Computed properties of PtReSe2Te2 (Pm)

PtReSe2Te2 was modelled from PtMoSe2Te2 (Pm; itself made from PtSe2 by substitution) by replacing Mo by Re.

Structure relaxed by r2SCAN+rVV10 in the program VASP. Also run on that structure: TPSS (VASP) and LDA (Quantum ESPRESSO). Relaxed separately: rev-vdW-DF2 (VASP).

Computing times, on virtual CPUs of a shared Intel Xeon server
Method | k-points | One run
r2SCAN+rVV10 (VASP) | 7×11×6 | not given
rev-vdW-DF2 (VASP) | 7×11×6 | not given
LDA (Quantum ESPRESSO) | 7×11×6 | 3.6 min on 4 CPUs
TPSS (VASP) | 7×11×6 | not given
One run is the wall time to compute the 6-atom cell from scratch, at fixed geometry with those k-points, plus any analysis of its bands, orbitals and charges, which differs between methods.

A machine-learned potential finds that this structure, once disturbed, distorts and gains at least 54 meV per atom. The density of states is a broadened average over interpolated bands, and can be 20% or more from the value at the Fermi level itself.

data_PtReSe2Te2
_symmetry_space_group_name_H-M 'Pm'
_symmetry_Int_Tables_number 6
_cell_length_a 5.686
_cell_length_b 3.577
_cell_length_c 6.861
_cell_angle_alpha 90
_cell_angle_beta 93.31
_cell_angle_gamma 90
loop_
_atom_site_label
_atom_site_fract_x
_atom_site_fract_y
_atom_site_fract_z
Se1 0.758 0 0.6707
Se2 0.7536 0.5 0.1665
Re1 0.9722 0 0.9933
Te1 0.265 0.5 0.8383
Te2 0.2542 0 0.3275
Pt1 0.997 0.5 0.5038

Method | Formation energy (eV/atom) | Volume per atom (Å³) | Density of states at E_F (states/eV per atom)
r2SCAN+rVV10 | −0.122 | 23.22 | 0.44
rev-vdW-DF2 | −0.069 | 23.04 | 0.54
TPSS | n/a | n/a | 0.51
LDA | n/a | n/a | 0.54

It has no band gap in r2SCAN+rVV10.